Relaxed structures: Ba2AuIn4Ge3

The amount of Hg in Ba2AuIn4Ge3 was varied, by putting it in place of one In atom (site 3 of 3) in cells of 20 and 10 atoms. In each cell the atoms and the lattice relaxed.

Ba2AuIn4Ge3 (P-4m2), relaxed in PBEsol (our DFT code):
{"group": "P-4m2", "cell": {"a": 4.918, "c": 10.797}, "sites": [["Au", "1a", 0, 0, 0], ["Ba", "2g", 0, 0.5, 0.7612], ["Ge", "1b", 0.5, 0.5, 0], ["Ge", "2g", 0, 0.5, 0.371], ["In", "1c", 0.5, 0.5, 0.5], ["In", "1d", 0, 0, 0.5], ["In", "2g", 0, 0.5, 0.1204]]}

Ba2AuIn4Ge3 (P-4m2), relaxed in vdW-DF3-opt2 (Quantum ESPRESSO):
{"group": "P-4m2", "cell": {"a": 4.977, "c": 10.851}, "sites": [["Au", "1a", 0, 0, 0], ["Ba", "2g", 0, 0.5, 0.7615], ["Ge", "1b", 0.5, 0.5, 0], ["Ge", "2g", 0, 0.5, 0.3707], ["In", "1c", 0.5, 0.5, 0.5], ["In", "1d", 0, 0, 0.5], ["In", "2g", 0, 0.5, 0.1199]]}

Ba2AuIn4Ge3 (P-4m2), relaxed in r2SCAN+SOC (our DFT code):
{"group": "P-4m2", "cell": {"a": 4.966, "c": 10.891}, "sites": [["Au", "1a", 0, 0, 0], ["Ba", "2g", 0, 0.5, 0.7622], ["Ge", "1b", 0.5, 0.5, 0], ["Ge", "2g", 0, 0.5, 0.3714], ["In", "1c", 0.5, 0.5, 0.5], ["In", "1d", 0, 0, 0.5], ["In", "2g", 0, 0.5, 0.1195]]}

Ba2AuIn4Ge3 (P-4m2), relaxed in HSE06 (our DFT code):
{"group": "P-4m2", "cell": {"a": 4.957, "c": 10.977}, "sites": [["Au", "1a", 0, 0, 0], ["Ba", "2g", 0, 0.5, 0.762], ["Ge", "1b", 0.5, 0.5, 0], ["Ge", "2g", 0, 0.5, 0.371], ["In", "1c", 0.5, 0.5, 0.5], ["In", "1d", 0, 0, 0.5], ["In", "2g", 0, 0.5, 0.1209]]}

Ba2AuIn4Ge3 (P-4m2), relaxed in rev-vdW-DF2 (CP2K):
{"group": "P-4m2", "cell": {"a": 5.035, "c": 11.007}, "sites": [["Au", "1a", 0, 0, 0], ["Ba", "2g", 0, 0.5, 0.7619], ["Ge", "1b", 0.5, 0.5, 0], ["Ge", "2g", 0, 0.5, 0.3704], ["In", "1c", 0.5, 0.5, 0.5], ["In", "1d", 0, 0, 0.5], ["In", "2g", 0, 0.5, 0.1191]]}

Hg substituting for In (site 3 of 3) in Ba2AuIn4Ge3 (P-4m2), 12.5% Hg, relaxed in r2SCAN (our DFT code):
20
Lattice="4.8614 5.0678 0 -4.8614 5.0678 0 0 -5.0678 10.9028" pbc="T T T"
Ge -2.411 2.534 0.023
Ge 2.411 2.534 0.023
Au 0 5.158 0.013
Au 0 10.046 0.013
In -2.431 5.068 1.309
In 2.431 5.068 1.309
Ba 0 2.534 2.532
Ba 0 7.602 2.611
Ge -2.431 5.068 4.049
Ge 2.431 5.068 4.049
In -2.439 2.534 5.397
In 2.439 2.534 5.397
In 0 -0.01 5.5
In 0 5.078 5.5
Ge 0 2.534 6.842
Ge 0 -2.534 6.879
Ba -2.431 0 8.31
Ba 2.431 0 8.31
Hg 0 -2.534 9.587
In 0 2.534 9.569

Hg substituting for In (site 3 of 3) in Ba2AuIn4Ge3 (P-4m2), 12.5% Hg, relaxed in PBEsol (our DFT code):
20
Lattice="4.806 4.9786 0 -4.806 4.9785 0 0 -4.9786 10.8528" pbc="T T T"
Ge -2.354 2.489 0.025
Ge 2.354 2.489 0.025
In -2.403 4.979 1.311
In 2.403 4.979 1.311
Ba 0 2.489 2.558
Ba 0 7.468 2.59
Ge -2.403 4.979 4.017
Ge 2.403 4.979 4.017
In -2.409 2.489 5.38
In 2.409 2.489 5.38
In 0 -0.007 5.472
In 0 4.986 5.472
Ge 0 2.489 6.841
Ge 0 -2.489 6.857
Ba -2.403 0 8.264
Ba 2.403 0 8.264
Hg 0 -2.489 9.505
In 0 2.489 9.55
Au 0 0.044 10.845
Au 0 4.935 10.845

Hg substituting for In (site 3 of 3) in Ba2AuIn4Ge3 (P-4m2), 12.5% Hg, relaxed in vdW-DF3-opt2 (Quantum ESPRESSO):
20
Lattice="4.8621 5.0473 0 -4.8621 5.0473 0 0 -5.0473 10.9018" pbc="T T T"
Ge -2.399 2.524 0.028
Ge 2.399 2.524 0.028
Au 0 5.111 0.001
Au 0 10.031 0.001
In -2.431 5.047 1.315
In 2.431 5.047 1.315
Ba 0 2.524 2.553
Ba 0 7.571 2.609
Ge -2.431 5.047 4.037
Ge 2.431 5.047 4.037
In -2.436 2.524 5.398
In 2.436 2.524 5.398
In 0 -0.008 5.501
In 0 5.055 5.501
Ge 0 -2.524 6.879
Ge 0 2.524 6.861
Ba -2.431 0 8.306
Ba 2.431 0 8.306
Hg 0 -2.524 9.561
In 0 2.524 9.58

Hg substituting for In (site 3 of 3) in Ba2AuIn4Ge3 (P-4m2), 12.5% Hg, relaxed in r2SCAN+SOC (our DFT code):
20
Lattice="4.8495 5.0552 0 -4.8495 5.0551 0 0 -5.0552 10.9043" pbc="T T T"
Ge -2.385 2.528 0.018
Ge 2.385 2.528 0.018
Au 0 5.131 0.009
Au 0 10.035 0.009
In -2.425 5.055 1.304
In 2.425 5.055 1.304
Ba 0 2.528 2.541
Ba 0 7.583 2.596
Ge -2.425 5.055 4.046
Ge 2.425 5.055 4.046
In -2.433 2.528 5.401
In 2.433 2.528 5.401
In 0 -0.01 5.502
In 0 5.065 5.502
Ge 0 -2.528 6.888
Ge 0 2.528 6.856
Ba -2.425 0 8.314
Ba 2.425 0 8.314
Hg 0 -2.528 9.577
In 0 2.528 9.589

Hg substituting for In (site 3 of 3) in Ba2AuIn4Ge3 (P-4m2), 12.5% Hg, relaxed in HSE06 (our DFT code):
20
Lattice="4.8434 5.0521 0 -4.8435 5.0521 0 0 -5.0521 10.9895" pbc="T T T"
Ge -2.392 2.526 0.025
Ge 2.392 2.526 0.025
Au 0 5.124 0.008
Au 0 10.032 0.008
In -2.422 5.052 1.334
In 2.422 5.052 1.334
Ba 0 2.526 2.562
Ba 0 7.578 2.627
Ge -2.422 5.052 4.077
Ge 2.422 5.052 4.077
In -2.429 2.526 5.443
In 2.429 2.526 5.443
In 0 -0.008 5.542
In 0 5.061 5.542
Ge 0 -2.526 6.938
Ge 0 2.526 6.912
Ba -2.422 0 8.368
Ba 2.422 0 8.368
Hg 0 -2.526 9.637
In 0 2.526 9.647

Hg substituting for In (site 3 of 3) in Ba2AuIn4Ge3 (P-4m2), 12.5% Hg, relaxed in rev-vdW-DF2 (CP2K):
20
Lattice="4.9178 5.1014 0 -4.9178 5.1014 0 0 -5.1014 11.0738" pbc="T T T"
Ge -2.429 2.551 0.025
Ge 2.429 2.551 0.025
Au 0 5.167 0.001
Au 0 10.138 0.001
In -2.459 5.101 1.323
In 2.459 5.101 1.323
Ba 0 2.551 2.597
Ba 0 7.652 2.649
Ge -2.459 5.101 4.093
Ge 2.459 5.101 4.093
In -2.465 2.551 5.484
In 2.465 2.551 5.484
In 0 -0.008 5.588
In 0 5.109 5.588
Ge 0 -2.551 6.995
Ge 0 2.551 6.973
Ba -2.459 0 8.444
Ba 2.459 0 8.444
Hg 0 -2.551 9.723
In 0 2.551 9.738

Hg substituting for In (site 3 of 3) in Ba2AuIn4Ge3 (P-4m2), 25% Hg, relaxed in r2SCAN (our DFT code):
10
Lattice="0 -5.0162 0 4.849 0 0 0 0 11.0054" pbc="T T T"
Au 0 0 0.079
In 2.425 0 1.313
Ba 0 -2.508 2.573
Ge 2.425 0 4.061
In 2.425 -2.508 5.454
In 0 0 5.559
Ge 0 -2.508 6.945
Ba 2.425 0 8.413
Hg 0 -2.508 9.65
Ge 2.425 -2.508 10.98

Hg substituting for In (site 3 of 3) in Ba2AuIn4Ge3 (P-4m2), 25% Hg, relaxed in PBEsol (our DFT code):
10
Lattice="0 -4.9509 0 4.783 0 0 0 0 10.9248" pbc="T T T"
Au 0 0 0.04
In 2.392 0 1.313
Ba 0 -2.475 2.567
Ge 2.392 0 4.024
In 2.392 -2.475 5.419
In 0 0 5.526
Ge 0 -2.475 6.918
Ba 2.392 0 8.341
Hg 0 -2.475 9.574
Ge 2.392 -2.475 10.903

Hg substituting for In (site 3 of 3) in Ba2AuIn4Ge3 (P-4m2), 25% Hg, relaxed in vdW-DF3-opt2 (Quantum ESPRESSO):
10
Lattice="0 -5.0156 0 4.8562 0 0 0 0 10.9639" pbc="T T T"
Au 0 0 0.065
In 2.428 0 1.315
Ba 0 -2.508 2.575
Ge 2.428 0 4.039
In 2.428 -2.508 5.429
In 0 0 5.541
Ge 0 -2.508 6.922
Ba 2.428 0 8.382
Hg 0 -2.508 9.607
Ge 2.428 -2.508 10.946

Hg substituting for In (site 3 of 3) in Ba2AuIn4Ge3 (P-4m2), 25% Hg, relaxed in r2SCAN+SOC (our DFT code):
10
Lattice="0 -5.0135 0 4.8199 0 0 0 0 11.0122" pbc="T T T"
Au 0 0 0.062
In 2.41 0 1.312
Ba 0 -2.507 2.568
Ge 2.41 0 4.062
In 2.41 -2.507 5.459
In 0 0 5.57
Ge 0 -2.507 6.965
Ba 2.41 0 8.419
Hg 0 -2.507 9.66
Ge 2.41 -2.507 10.984

Hg substituting for In (site 3 of 3) in Ba2AuIn4Ge3 (P-4m2), 25% Hg, relaxed in HSE06 (our DFT code):
10
Lattice="0 -5.0053 0 4.8116 0 0 0 0 11.1236" pbc="T T T"
Au 0 0 0.058
In 2.406 0 1.345
Ba 0 -2.503 2.607
Ge 2.406 0 4.1
In 2.406 -2.503 5.514
In 0 0 5.626
Ge 0 -2.503 7.034
Ba 2.406 0 8.488
Hg 0 -2.503 9.741
Ge 2.406 -2.503 11.106

Hg substituting for In (site 3 of 3) in Ba2AuIn4Ge3 (P-4m2), 25% Hg, relaxed in rev-vdW-DF2 (CP2K):
10
Lattice="0 -5.0726 0 4.903 0 0 0 0 11.1461" pbc="T T T"
Au 0 0 0.06
In 2.451 0 1.327
Ba 0 -2.536 2.621
Ge 2.451 0 4.098
In 2.451 -2.536 5.518
In 0 0 5.638
Ge 0 -2.536 7.045
Ba 2.451 0 8.523
Hg 0 -2.536 9.776
Ge 2.451 -2.536 11.125
